Relaxed structures: Sr2NbSnO6

In Sr2NbSnO6, every Sn atom was replaced by Ti or Pb. Each began in the structure of Sr2NbSnO6, and the atoms and the lattice relaxed within its symmetry.

Sr2NbSnO6 (P4/mmm), unstable to distortion according to a learned potential, relaxed in LDA (GPAW):
{"group": "P4/mmm", "cell": {"a": 3.991, "c": 8.043}, "sites": [["Nb", "1a", 0, 0, 0], ["O", "2e", 0, 0.5, 0.5], ["O", "2f", 0, 0.5, 0], ["O", "2g", 0, 0, 0.248], ["Sn", "1b", 0, 0, 0.5], ["Sr", "2h", 0.5, 0.5, 0.2492]]}

Sr2NbTiO6 (P4/mmm), unstable to distortion according to a learned potential, relaxed in LDA (GPAW):
{"group": "P4/mmm", "cell": {"a": 3.921, "c": 7.835}, "sites": [["Nb", "1a", 0, 0, 0], ["O", "2e", 0, 0.5, 0.5], ["O", "2f", 0, 0.5, 0], ["O", "2g", 0, 0, 0.251], ["Sr", "2h", 0.5, 0.5, 0.265], ["Ti", "1b", 0, 0, 0.5]]}

Sr2NbPbO6 (P4/mmm), unstable to distortion according to a learned potential, relaxed in LDA (GPAW):
{"group": "P4/mmm", "cell": {"a": 4.116, "c": 8.303}, "sites": [["Nb", "1a", 0, 0, 0], ["O", "2e", 0, 0.5, 0.5], ["O", "2f", 0, 0.5, 0], ["O", "2g", 0, 0, 0.228], ["Pb", "1b", 0, 0, 0.5], ["Sr", "2h", 0.5, 0.5, 0.251]]}
